Relaxed structures: V2MoRu3

One point defect at a time was put into V2MoRu3: Mo vacancy; Ru vacancy (14-fold site); V-on-Ru antisite (14-fold site). The perfect cell has 24 atoms. Its lattice was held, and the atoms relaxed.

V2MoRu3 (P4/mmm), relaxed in r2SCAN:
{"group": "P4/mmm", "cell": {"a": 2.905, "c": 9.828}, "sites": [["Mo", "1a", 0, 0, 0], ["Ru", "1d", 0.5, 0.5, 0.5], ["Ru", "2h", 0.5, 0.5, 0.194], ["V", "2g", 0, 0, 0.3402]]}

V2MoRu3 (P4/mmm), relaxed in r2SCAN+SOC:
{"group": "P4/mmm", "cell": {"a": 2.906, "c": 9.827}, "sites": [["Mo", "1a", 0, 0, 0], ["Ru", "1d", 0.5, 0.5, 0.5], ["Ru", "2h", 0.5, 0.5, 0.194], ["V", "2g", 0, 0, 0.3402]]}

A neutral Mo vacancy in V2MoRu3 (P4/mmm), 24-atom cell, relaxed in r2SCAN:
{"group": "Imm2", "cell": {"a": 5.81, "b": 19.656, "c": 5.81}, "sites": [["Mo", "2a", 0, 0, 0.0256], ["Mo", "2a", 0, 0, 0.463], ["Mo", "2b", 0, 0.5, 0.5412], ["Ru", "8e", 0.2447, 0.4141, 0.2453], ["Ru", "8e", 0.2478, 0.4021, 0.7512], ["Ru", "8e", 0.2499, 0.2513, 0.7487], ["V", "4d", 0, 0.162, 0.9872], ["V", "4d", 0, 0.1691, 0.5076], ["V", "4d", 0, 0.3312, 0.4923], ["V", "4d", 0, 0.3312, 0.0068]]}

A neutral Mo vacancy in V2MoRu3 (P4/mmm), 24-atom cell, relaxed in PBEsol:
{"group": "Imm2", "cell": {"a": 5.764, "b": 19.633, "c": 5.764}, "sites": [["Mo", "2a", 0, 0, 0.0234], ["Mo", "2a", 0, 0, 0.4667], ["Mo", "2b", 0, 0.5, 0.5477], ["Ru", "8e", 0.2417, 0.4189, 0.2419], ["Ru", "8e", 0.2451, 0.4038, 0.7501], ["Ru", "8e", 0.2499, 0.2464, 0.2494], ["V", "4d", 0, 0.1603, 0.9818], ["V", "4d", 0, 0.1688, 0.5116], ["V", "4d", 0, 0.3304, 0.4905], ["V", "4d", 0, 0.3307, 0.0136]]}

A neutral Mo vacancy in V2MoRu3 (P4/mmm), 24-atom cell, relaxed in r2SCAN+SOC:
{"group": "Imm2", "cell": {"a": 5.811, "b": 19.654, "c": 5.811}, "sites": [["Mo", "2a", 0, 0, 0.025], ["Mo", "2a", 0, 0, 0.4622], ["Mo", "2b", 0, 0.5, 0.5407], ["Ru", "8e", 0.2449, 0.4138, 0.2455], ["Ru", "8e", 0.2479, 0.402, 0.7514], ["Ru", "8e", 0.2499, 0.2511, 0.7488], ["V", "4d", 0, 0.162, 0.9876], ["V", "4d", 0, 0.1691, 0.5073], ["V", "4d", 0, 0.3312, 0.0065], ["V", "4d", 0, 0.3313, 0.4926]]}

A neutral Ru vacancy (14-fold site) in V2MoRu3 (P4/mmm), 24-atom cell, relaxed in r2SCAN:
{"group": "I4/mmm", "cell": {"a": 5.81, "c": 19.656}, "sites": [["Mo", "8f", 0.25, 0.25, 0.25], ["Ru", "2a", 0, 0, 0], ["Ru", "4c", 0, 0.5, 0], ["Ru", "4e", 0, 0, 0.1485], ["Ru", "4e", 0, 0, 0.3465], ["Ru", "8g", 0, 0.5, 0.1524], ["V", "16m", 0.244, 0.244, 0.4229]]}

A neutral Ru vacancy (14-fold site) in V2MoRu3 (P4/mmm), 24-atom cell, relaxed in PBEsol:
{"group": "I4/mmm", "cell": {"a": 5.764, "c": 19.633}, "sites": [["Mo", "8f", 0.25, 0.25, 0.25], ["Ru", "2a", 0, 0, 0], ["Ru", "4c", 0, 0.5, 0], ["Ru", "4e", 0, 0, 0.1487], ["Ru", "4e", 0, 0, 0.3452], ["Ru", "8g", 0, 0.5, 0.153], ["V", "16m", 0.2437, 0.2437, 0.4234]]}

A neutral Ru vacancy (14-fold site) in V2MoRu3 (P4/mmm), 24-atom cell, relaxed in r2SCAN+SOC:
{"group": "I4/mmm", "cell": {"a": 5.811, "c": 19.654}, "sites": [["Mo", "8f", 0.25, 0.25, 0.25], ["Ru", "2a", 0, 0, 0], ["Ru", "4c", 0, 0.5, 0], ["Ru", "4e", 0, 0, 0.1485], ["Ru", "4e", 0, 0, 0.3464], ["Ru", "8g", 0, 0.5, 0.1524], ["V", "16m", 0.244, 0.244, 0.4229]]}

A neutral V-on-Ru antisite (14-fold site) in V2MoRu3 (P4/mmm), 24-atom cell, relaxed in r2SCAN:
{"group": "I4/mmm", "cell": {"a": 5.81, "c": 19.656}, "sites": [["Mo", "8f", 0.25, 0.25, 0.25], ["Ru", "2a", 0, 0, 0], ["Ru", "4c", 0, 0.5, 0], ["Ru", "4e", 0, 0, 0.1524], ["Ru", "4e", 0, 0, 0.3475], ["Ru", "8g", 0, 0.5, 0.1522], ["V", "2b", 0, 0, 0.5], ["V", "16m", 0.2476, 0.2476, 0.4216]]}

A neutral V-on-Ru antisite (14-fold site) in V2MoRu3 (P4/mmm), 24-atom cell, relaxed in PBEsol:
{"group": "I4/mmm", "cell": {"a": 5.764, "c": 19.633}, "sites": [["Mo", "8f", 0.25, 0.25, 0.25], ["Ru", "2a", 0, 0, 0], ["Ru", "4c", 0, 0.5, 0], ["Ru", "4e", 0, 0, 0.1527], ["Ru", "4e", 0, 0, 0.3467], ["Ru", "8g", 0, 0.5, 0.1529], ["V", "2b", 0, 0, 0.5], ["V", "16m", 0.2474, 0.2474, 0.4221]]}

A neutral V-on-Ru antisite (14-fold site) in V2MoRu3 (P4/mmm), 24-atom cell, relaxed in r2SCAN+SOC:
{"group": "I4/mmm", "cell": {"a": 5.811, "c": 19.654}, "sites": [["Mo", "8f", 0.25, 0.25, 0.25], ["Ru", "2a", 0, 0, 0], ["Ru", "4c", 0, 0.5, 0], ["Ru", "4e", 0, 0, 0.1524], ["Ru", "4e", 0, 0, 0.3475], ["Ru", "8g", 0, 0.5, 0.1521], ["V", "2b", 0, 0, 0.5], ["V", "16m", 0.2476, 0.2476, 0.4216]]}
